Relaxed structures: Pd6AgAu3Sn2

In Pd6AgAu3Sn2, every Sn atom was replaced by In or Sb. Each began in the structure of Pd6AgAu3Sn2, and the atoms and the lattice relaxed within its symmetry.

Pd6AgAu3Sn2 (Cm), relaxed in PBEsol (our DFT code):
{"group": "Cm", "cell": {"a": 8.352, "b": 7.595, "c": 6.456, "beta": 108.8}, "sites": [["Ag", "2a", 0.3361, 0.5, 0.344], ["Au", "2a", 0.1635, 0, 0.6589], ["Au", "2a", 0.1653, 0.5, 0.6558], ["Au", "2a", 0.3349, 0, 0.3403], ["Pd", "4b", 0.0806, 0.2492, 0.3225], ["Pd", "4b", 0.2499, 0.2535, 0.9999], ["Pd", "4b", 0.4195, 0.2484, 0.6777], ["Sn", "2a", 0.0008, 0, 0.9986], ["Sn", "2a", 0.4993, 0, 0.0021]]}

Pd6AgAu3Sn2 (Cm), relaxed in LDA (VASP):
{"group": "Cm", "cell": {"a": 8.287, "b": 7.536, "c": 6.405, "beta": 108.8}, "sites": [["Ag", "2a", 0.3362, 0.5, 0.3442], ["Au", "2a", 0.1634, 0, 0.6589], ["Au", "2a", 0.1654, 0.5, 0.6555], ["Au", "2a", 0.3349, 0, 0.3402], ["Pd", "4b", 0.0806, 0.2492, 0.3225], ["Pd", "4b", 0.25, 0.2538, 0.0001], ["Pd", "4b", 0.4195, 0.2485, 0.6775], ["Sn", "2a", 0.0007, 0, 0.9988], ["Sn", "2a", 0.4994, 0, 0.0021]]}

Pd6AgAu3Sn2 (Cm), relaxed in MS-PBEl (VASP):
{"group": "Cm", "cell": {"a": 8.381, "b": 7.619, "c": 6.469, "beta": 108.85}, "sites": [["Ag", "2a", 0.3359, 0.5, 0.3442], ["Au", "2a", 0.1636, 0, 0.6585], ["Au", "2a", 0.1653, 0.5, 0.6562], ["Au", "2a", 0.3351, 0, 0.3406], ["Pd", "4b", 0.0803, 0.2492, 0.3216], ["Pd", "4b", 0.2499, 0.2525, 0.9996], ["Pd", "4b", 0.4199, 0.2481, 0.6791], ["Sn", "2a", 0.5, 0, 0.0018], ["Sn", "2a", 0.5, 0.5, 0.9984]]}

Pd6AgAu3Sn2 (Cm), relaxed in HISS (our DFT code):
{"group": "Cm", "cell": {"a": 8.593, "b": 7.491, "c": 6.532, "beta": 109.16}, "sites": [["Ag", "2a", 0.3373, 0.5, 0.3493], ["Au", "2a", 0.1634, 0.5, 0.6508], ["Au", "2a", 0.1635, 0, 0.656], ["Au", "2a", 0.3361, 0, 0.3436], ["Pd", "4b", 0.0783, 0.2481, 0.3128], ["Pd", "4b", 0.2498, 0.2561, 0.9997], ["Pd", "4b", 0.422, 0.2478, 0.6877], ["Sn", "2a", 0.002, 0, 0.9966], ["Sn", "2a", 0.4975, 0, 0.0032]]}

Pd6AgAu3Sn2 (Cm), relaxed in HSE06 (our DFT code):
{"group": "Cm", "cell": {"a": 8.564, "b": 7.532, "c": 6.54, "beta": 109.06}, "sites": [["Ag", "2a", 0.3372, 0.5, 0.3485], ["Au", "2a", 0.1634, 0, 0.6567], ["Au", "2a", 0.1639, 0.5, 0.6514], ["Au", "2a", 0.3358, 0, 0.3429], ["Pd", "4b", 0.0788, 0.2482, 0.3148], ["Pd", "4b", 0.2498, 0.2559, 0.9996], ["Pd", "4b", 0.4215, 0.2477, 0.6857], ["Sn", "2a", 0.0016, 0, 0.997], ["Sn", "2a", 0.4979, 0, 0.0032]]}

Pd6AgAu3Sn2 (Cm), relaxed in WC (SIESTA):
{"group": "Cm", "cell": {"a": 8.413, "b": 7.599, "c": 6.511, "beta": 108.8}, "sites": [["Ag", "2a", 0.3363, 0.5, 0.3445], ["Au", "2a", 0.1634, 0, 0.6583], ["Au", "2a", 0.1652, 0.5, 0.6554], ["Au", "2a", 0.3349, 0, 0.3408], ["Pd", "4b", 0.081, 0.2493, 0.324], ["Pd", "4b", 0.25, 0.2542, 0.0002], ["Pd", "4b", 0.4191, 0.2484, 0.6762], ["Sn", "2a", 0.0011, 0, 0.9987], ["Sn", "2a", 0.4989, 0, 0.0018]]}

Pd6AgAu3In2 (Cm), relaxed in r2SCAN (our DFT code):
{"group": "Cm", "cell": {"a": 8.468, "b": 7.474, "c": 6.59, "beta": 108.79}, "sites": [["Ag", "2a", 0.3354, 0.5, 0.3416], ["Au", "2a", 0.1638, 0, 0.6619], ["Au", "2a", 0.1667, 0.5, 0.6603], ["Au", "2a", 0.3341, 0, 0.336], ["In", "2a", 0.0009, 0, 0.9982], ["In", "2a", 0.4991, 0, 0.002], ["Pd", "4b", 0.0816, 0.2493, 0.3263], ["Pd", "4b", 0.25, 0.2533, 0], ["Pd", "4b", 0.4184, 0.2474, 0.6737]]}

Pd6AgAu3In2 (Cm), relaxed in MS-PBEl (VASP):
{"group": "Cm", "cell": {"a": 8.393, "b": 7.491, "c": 6.543, "beta": 108.78}, "sites": [["Ag", "2a", 0.3348, 0.5, 0.3401], ["Au", "2a", 0.1641, 0, 0.6622], ["Au", "2a", 0.1669, 0.5, 0.6615], ["Au", "2a", 0.334, 0, 0.3359], ["In", "2a", 0.0022, 0, 0.9979], ["In", "2a", 0.4978, 0, 0.0023], ["Pd", "4b", 0.0824, 0.2493, 0.3295], ["Pd", "4b", 0.2499, 0.2532, 0.9995], ["Pd", "4b", 0.4178, 0.2471, 0.671]]}

Pd6AgAu3In2 (Cm), relaxed in HISS (our DFT code):
{"group": "Cm", "cell": {"a": 8.541, "b": 7.357, "c": 6.645, "beta": 108.75}, "sites": [["Ag", "2a", 0.3358, 0.5, 0.3436], ["Au", "2a", 0.1641, 0, 0.6601], ["Au", "2a", 0.1656, 0.5, 0.6586], ["Au", "2a", 0.3347, 0, 0.3383], ["In", "2a", 0.0014, 0, 0.9978], ["In", "2a", 0.4984, 0, 0.002], ["Pd", "4b", 0.0807, 0.2491, 0.3225], ["Pd", "4b", 0.2499, 0.2534, 0.9997], ["Pd", "4b", 0.4194, 0.2477, 0.6776]]}

Pd6AgAu3In2 (Cm), relaxed in HSE06 (our DFT code):
{"group": "Cm", "cell": {"a": 8.517, "b": 7.422, "c": 6.627, "beta": 108.78}, "sites": [["Ag", "2a", 0.3356, 0.5, 0.3426], ["Au", "2a", 0.164, 0, 0.6604], ["Au", "2a", 0.1659, 0.5, 0.6595], ["Au", "2a", 0.3346, 0, 0.3377], ["In", "2a", 0.001, 0, 0.9981], ["In", "2a", 0.4989, 0, 0.0018], ["Pd", "4b", 0.0811, 0.2493, 0.3244], ["Pd", "4b", 0.2499, 0.2528, 0.9997], ["Pd", "4b", 0.419, 0.2477, 0.6758]]}

Pd6AgAu3Sb2 (Cm), relaxed in LDA (VASP):
{"group": "Cm", "cell": {"a": 8.27, "b": 7.591, "c": 6.451, "beta": 108.69}, "sites": [["Ag", "2a", 0.3374, 0.5, 0.3473], ["Au", "2a", 0.1623, 0, 0.6545], ["Au", "2a", 0.1637, 0.5, 0.6503], ["Au", "2a", 0.336, 0, 0.3447], ["Pd", "4b", 0.0806, 0.2492, 0.3216], ["Pd", "4b", 0.25, 0.255, 0], ["Pd", "4b", 0.4196, 0.249, 0.6791], ["Sb", "2a", 0.0012, 0, 0.9986], ["Sb", "2a", 0.499, 0, 0.0032]]}

Pd6AgAu3Sb2 (Cm), relaxed in r2SCAN (our DFT code) (doubtful: it relaxed to a cell whose proportions differ from the given one's by over 8%):
{"group": "Cm", "cell": {"a": 8.705, "b": 7.117, "c": 6.908, "beta": 108.64}, "sites": [["Ag", "2a", 0.3406, 0.5, 0.3626], ["Au", "2a", 0.1594, 0.5, 0.6332], ["Au", "2a", 0.1595, 0, 0.6498], ["Au", "2a", 0.3393, 0, 0.3495], ["Pd", "4b", 0.0787, 0.2432, 0.3089], ["Pd", "4b", 0.2494, 0.2859, 0.9976], ["Pd", "4b", 0.4221, 0.2436, 0.6935], ["Sb", "2a", 0.0184, 0, 0.9946], ["Sb", "2a", 0.4827, 0, 0.0103]]}

Pd6AgAu3Sb2 (Cm), relaxed in MS-PBEl (VASP) (doubtful: it relaxed to a cell whose proportions differ from the given one's by over 8%):
{"group": "Cm", "cell": {"a": 8.568, "b": 7.255, "c": 6.751, "beta": 108.68}, "sites": [["Ag", "2a", 0.341, 0.5, 0.3609], ["Au", "2a", 0.1588, 0.5, 0.6357], ["Au", "2a", 0.1618, 0, 0.6544], ["Au", "2a", 0.3375, 0, 0.3452], ["Pd", "4b", 0.0793, 0.2447, 0.3114], ["Pd", "4b", 0.2494, 0.2832, 0.9975], ["Pd", "4b", 0.4214, 0.245, 0.6909], ["Sb", "2a", 0.0172, 0, 0.9957], ["Sb", "2a", 0.4836, 0, 0.0084]]}

Pd6AgAu3Sb2 (Cm), relaxed in WC (SIESTA):
{"group": "Cm", "cell": {"a": 8.467, "b": 7.52, "c": 6.626, "beta": 108.61}, "sites": [["Ag", "2a", 0.3374, 0.5, 0.3484], ["Au", "2a", 0.1618, 0, 0.6527], ["Au", "2a", 0.1637, 0.5, 0.6495], ["Au", "2a", 0.3362, 0, 0.3462], ["Pd", "4b", 0.0807, 0.2491, 0.3222], ["Pd", "4b", 0.25, 0.2553, 0.9998], ["Pd", "4b", 0.4196, 0.2485, 0.6786], ["Sb", "2a", 0.002, 0, 0.9987], ["Sb", "2a", 0.4985, 0, 0.0032]]}
